Relaxed structures: Pd5Ag7

Films of Pd5Ag7 with (100) faces were cut to different thicknesses. Each has the bulk's composition, and bare surfaces. Indices refer to the conventional cell of the ordered crystal (C2/m). On the hexagonal axes of the simpler crystal in which Pd and Ag aren't told apart, (100) is of the type {10-12}. The in-plane lattice was held at the bulk's, and all atoms relaxed.

Pd5Ag7 (C2/m), relaxed in PBEsol:
{"group": "C2/m", "cell": {"a": 14.548, "b": 2.808, "c": 10.418, "beta": 117.77}, "sites": [["Ag", "2d", 0, 0.5, 0.5], ["Ag", "4i", 0.0291, 0, 0.7509], ["Ag", "4i", 0.1392, 0.5, 0.252], ["Ag", "4i", 0.1677, 0.5, 0.0031], ["Pd", "2a", 0, 0, 0], ["Pd", "4i", 0.1681, 0, 0.5023], ["Pd", "4i", 0.1937, 0.5, 0.7467]]}

The (100) surface of Pd5Ag7 (C2/m), 6.4 Å film, relaxed in r2SCAN:
12
Lattice="10.5244 0 0 0 2.8407 0 0 0 17.9888" pbc="T T F"
Pd 9.916 0 6.548
Ag 2.245 0 6.841
Pd 7.564 1.42 6.845
Ag 5.116 0 7.139
Ag 0.599 1.42 8.65
Ag 8.686 0 8.994
Pd 3.424 1.42 8.994
Ag 6.249 1.42 9.338
Ag 1.732 0 10.85
Ag 4.603 0 11.148
Pd 9.808 1.42 11.144
Pd 7.456 0 11.44

The (100) surface of Pd5Ag7 (C2/m), 6.4 Å film, relaxed in PBEsol:
12
Lattice="10.4173 0 0 0 2.8079 0 0 0 17.9888" pbc="T T F"
Pd 9.808 0 6.563
Ag 2.221 0 6.862
Pd 7.494 1.404 6.855
Ag 5.064 0 7.16
Ag 0.592 1.404 8.654
Ag 8.598 0 8.994
Pd 3.389 1.404 8.994
Ag 6.186 1.404 9.335
Ag 1.715 0 10.829
Ag 4.557 0 11.127
Pd 9.702 1.404 11.134
Pd 7.388 0 11.426

The (100) surface of Pd5Ag7 (C2/m), 12.9 Å film, relaxed in r2SCAN:
24
Lattice="10.5244 0 0 0 2.8407 0 0 0 24.4322" pbc="T T F"
Pd 9.907 0 6.539
Ag 2.231 0 6.749
Pd 7.582 1.42 6.86
Ag 5.139 0 7.077
Ag 0.602 1.42 8.601
Pd 3.433 1.42 8.872
Ag 8.687 0 9.02
Ag 6.229 1.42 9.32
Ag 1.748 0 10.762
Ag 4.537 0 11.12
Pd 9.817 1.42 11.178
Pd 7.396 0 11.493
Pd 2.877 1.42 12.939
Pd 0.455 0 13.254
Ag 5.735 1.42 13.313
Ag 8.524 1.42 13.67
Ag 4.043 0 15.112
Ag 1.585 1.42 15.412
Pd 6.839 0 15.56
Ag 9.67 0 15.831
Ag 5.133 1.42 17.356
Pd 2.69 0 17.573
Ag 8.042 1.42 17.684
Pd 0.365 1.42 17.893

The (100) surface of Pd5Ag7 (C2/m), 12.9 Å film, relaxed in PBEsol:
24
Lattice="10.4173 0 0 0 2.8079 0 0 0 24.4322" pbc="T T F"
Pd 9.802 0 6.583
Ag 2.211 0 6.806
Pd 7.513 1.404 6.901
Ag 5.089 0 7.135
Ag 0.595 1.404 8.634
Pd 3.4 1.404 8.909
Ag 8.599 0 9.049
Ag 6.169 1.404 9.349
Ag 1.733 0 10.771
Ag 4.495 0 11.131
Pd 9.717 1.404 11.19
Pd 7.326 0 11.502
Pd 2.842 1.404 12.93
Pd 0.451 0 13.242
Ag 5.673 1.404 13.301
Ag 8.435 1.404 13.661
Ag 3.999 0 15.083
Ag 1.568 1.404 15.383
Pd 6.768 0 15.523
Ag 9.572 0 15.798
Ag 5.079 1.404 17.298
Pd 2.655 0 17.532
Ag 7.956 1.404 17.626
Pd 0.365 1.404 17.849

The (100) surface of Pd5Ag7 (C2/m), 19.3 Å film, relaxed in r2SCAN:
36
Lattice="10.5244 0 0 0 2.8407 0 0 0 30.8756" pbc="T T F"
Pd 9.911 0 6.512
Ag 2.231 0 6.721
Pd 7.582 1.42 6.842
Ag 5.139 0 7.055
Ag 0.605 1.42 8.573
Pd 3.43 1.42 8.844
Ag 8.694 0 8.998
Ag 6.23 1.42 9.295
Ag 1.741 0 10.739
Ag 4.526 0 11.083
Pd 9.828 1.42 11.157
Pd 7.403 0 11.458
Pd 2.864 1.42 12.916
Ag 5.727 1.42 13.249
Pd 0.468 0 13.259
Ag 8.544 1.42 13.631
Ag 4.031 0 15.058
Pd 6.848 0 15.438
Ag 1.586 1.42 15.438
Ag 9.666 0 15.818
Ag 5.152 1.42 17.245
Pd 2.704 0 17.616
Ag 7.969 1.42 17.627
Pd 0.308 1.42 17.96
Pd 6.293 0 19.417
Pd 3.868 1.42 19.719
Ag 9.17 0 19.793
Ag 1.431 0 20.136
Ag 7.466 1.42 21.58
Ag 5.002 0 21.878
Pd 10.266 1.42 22.032
Ag 2.567 1.42 22.303
Ag 8.557 0 23.821
Pd 6.114 1.42 24.034
Ag 0.94 0 24.155
Pd 3.785 0 24.363

The (100) surface of Pd5Ag7 (C2/m), 19.3 Å film, relaxed in PBEsol:
36
Lattice="10.4173 0 0 0 2.8079 0 0 0 30.8756" pbc="T T F"
Pd 9.813 0 6.586
Ag 2.219 0 6.809
Pd 7.522 1.404 6.906
Ag 5.099 0 7.139
Ag 0.606 1.404 8.638
Pd 3.406 1.404 8.91
Ag 8.612 0 9.053
Ag 6.178 1.404 9.352
Ag 1.734 0 10.778
Ag 4.494 0 11.124
Pd 9.733 1.404 11.195
Pd 7.34 0 11.498
Pd 2.835 1.404 12.936
Pd 0.468 0 13.275
Ag 5.669 1.404 13.271
Ag 8.46 1.404 13.652
Ag 3.987 0 15.062
Pd 6.778 0 15.438
Ag 1.57 1.404 15.438
Ag 9.569 0 15.814
Ag 5.097 1.404 17.224
Pd 2.672 0 17.601
Ag 7.888 1.404 17.604
Pd 0.304 1.404 17.94
Pd 6.217 0 19.377
Pd 3.823 1.404 19.681
Ag 9.063 0 19.751
Ag 1.406 0 20.098
Ag 7.378 1.404 21.524
Ag 4.945 0 21.822
Pd 10.151 1.404 21.965
Ag 2.534 1.404 22.237
Ag 8.458 0 23.737
Pd 6.034 1.404 23.969
Ag 0.921 0 24.067
Pd 3.744 0 24.289
